Crystal record: TiTaGe2 (Pmm2)

The starting structure is that of TiSi (Pmm2), with Si replaced by Ge and half of the Ti replaced by Ta in one ordered arrangement.

How was it computed?
We optimised the atoms and lattice with plane-wave PBEsol in GPAW, keeping the symmetry. For comparison we relaxed it with the machine-learned potential MACE-MPA-0.

Computing times, on virtual CPUs of a shared server
Method | k-points | One run
PBEsol (GPAW) | 12×8×7 | 95 s on 2 CPUs
SCAN (GPAW) | 12×8×7 | 5.1 min on 2 CPUs
MACE-MPA-0 | n/a | under 1 s on 1 CPU
One run is the wall time to compute the 4-atom cell from scratch, at fixed geometry with those k-points, plus any analysis of its bands, orbitals and charges, which differs between methods.

The density of states is a broadened average over interpolated bands, and can be 20% or more from the value at the Fermi level itself. The Fermi velocity is from interpolated bands, which at times puts it 10 to 20% too low.

Where are the atoms?
{"space_group": "Pmm2 (No. 25)", "abc_angstrom": [2.957, 4.215, 5.16], "angles": [90, 90, 90], "sites": [["Ti", "1a", 0, 0, 0.9682], ["Ge", "1b", 0, 0.5, 0.642], ["Ge", "1d", 0.5, 0.5, 0.1287], ["Ta", "1c", 0.5, 0, 0.4641]]}

What is known of its stability?
At 0 K, PBEsol finds no imaginary vibration at the zone centre, though MACE-MPA-0 finds it unstable, with imaginary vibration in a supercell of 64 atoms (down to 39i cm⁻¹).

What does the calculation predict?
Formation energy (eV/atom): PBEsol gives −0.372, MACE-MPA-0 gives −0.287
Volume per atom (Å³): PBEsol gives 16.08, MACE-MPA-0 gives 16.38
Bulk modulus (GPa): PBEsol gives 159, MACE-MPA-0 gives 149
Density of states at E_F (states/eV per atom): PBEsol gives 0.45
Shear modulus (GPa): PBEsol gives 68, MACE-MPA-0 gives 45
Debye temperature from elasticity (K): PBEsol gives 351, MACE-MPA-0 gives 286
Highest phonon at Γ (cm⁻¹): PBEsol gives 320, MACE-MPA-0 gives 231
Mean Fermi velocity (10⁵ m/s): PBEsol gives 5.8

It has no band gap in PBEsol, and the states at the Fermi level are mainly Ti d and Ta d.